Relaxed structures: MgCdZnS3

In MgCdZnS3, every S atom was replaced by Se or Te. Each began in the structure of MgCdZnS3, and the atoms and the lattice relaxed within its symmetry.

MgCdZnS3 (R3m), relaxed in PBEsol (our DFT code):
{"group": "R3m", "cell": {"a": 3.962, "c": 29.284}, "sites": [["Cd", "3a", 0, 0, 0.2249], ["Mg", "3a", 0, 0, 0.4413], ["S", "3a", 0, 0, 0.0804], ["S", "3a", 0, 0, 0.3108], ["S", "3a", 0, 0, 0.5248], ["Zn", "3a", 0, 0, 0.0012]]}

MgCdZnS3 (R3m), relaxed in TPSS (VASP):
{"group": "R3m", "cell": {"a": 4.016, "c": 29.573}, "sites": [["Cd", "3a", 0, 0, 0.2245], ["Mg", "3a", 0, 0, 0.441], ["S", "3a", 0, 0, 0.0812], ["S", "3a", 0, 0, 0.311], ["S", "3a", 0, 0, 0.5239], ["Zn", "3a", 0, 0, 0.0018]]}

MgCdZnSe3 (R3m), relaxed in PBEsol (our DFT code):
{"group": "R3m", "cell": {"a": 4.152, "c": 30.746}, "sites": [["Cd", "3a", 0, 0, 0.7751], ["Mg", "3a", 0, 0, 0.5583], ["Se", "3a", 0, 0, 0.4747], ["Se", "3a", 0, 0, 0.6897], ["Se", "3a", 0, 0, 0.9197], ["Zn", "3a", 0, 0, 0.9992]]}

MgCdZnTe3 (R3m), relaxed in PBEsol (our DFT code):
{"group": "R3m", "cell": {"a": 4.462, "c": 33.174}, "sites": [["Cd", "3a", 0, 0, 0.2251], ["Mg", "3a", 0, 0, 0.4426], ["Te", "3a", 0, 0, 0.0795], ["Te", "3a", 0, 0, 0.3094], ["Te", "3a", 0, 0, 0.5266], ["Zn", "3a", 0, 0, 0]]}

MgCdZnTe3 (R3m), relaxed in TPSS (VASP):
{"group": "R3m", "cell": {"a": 4.528, "c": 33.521}, "sites": [["Cd", "3a", 0, 0, 0.7753], ["Mg", "3a", 0, 0, 0.5577], ["Te", "3a", 0, 0, 0.4739], ["Te", "3a", 0, 0, 0.6904], ["Te", "3a", 0, 0, 0.9198], ["Zn", "3a", 0, 0, 0.9996]]}

MgCdZnSe3 (R3m), held on the lattice of MgCdZnS3, relaxed in r2SCAN (our DFT code):
{"group": "R3m", "cell": {"a": 3.985, "c": 29.465}, "sites": [["Cd", "3a", 0, 0, 0.2255], ["Mg", "3a", 0, 0, 0.4412], ["Se", "3a", 0, 0, 0.0808], ["Se", "3a", 0, 0, 0.3111], ["Se", "3a", 0, 0, 0.5239], ["Zn", "3a", 0, 0, 0.0007]]}

MgCdZnSe3 (R3m), held on the lattice of MgCdZnS3, relaxed in PBEsol (our DFT code):
{"group": "R3m", "cell": {"a": 3.962, "c": 29.284}, "sites": [["Cd", "3a", 0, 0, 0.2257], ["Mg", "3a", 0, 0, 0.4414], ["Se", "3a", 0, 0, 0.0805], ["Se", "3a", 0, 0, 0.3111], ["Se", "3a", 0, 0, 0.5244], ["Zn", "3a", 0, 0, 0.0003]]}
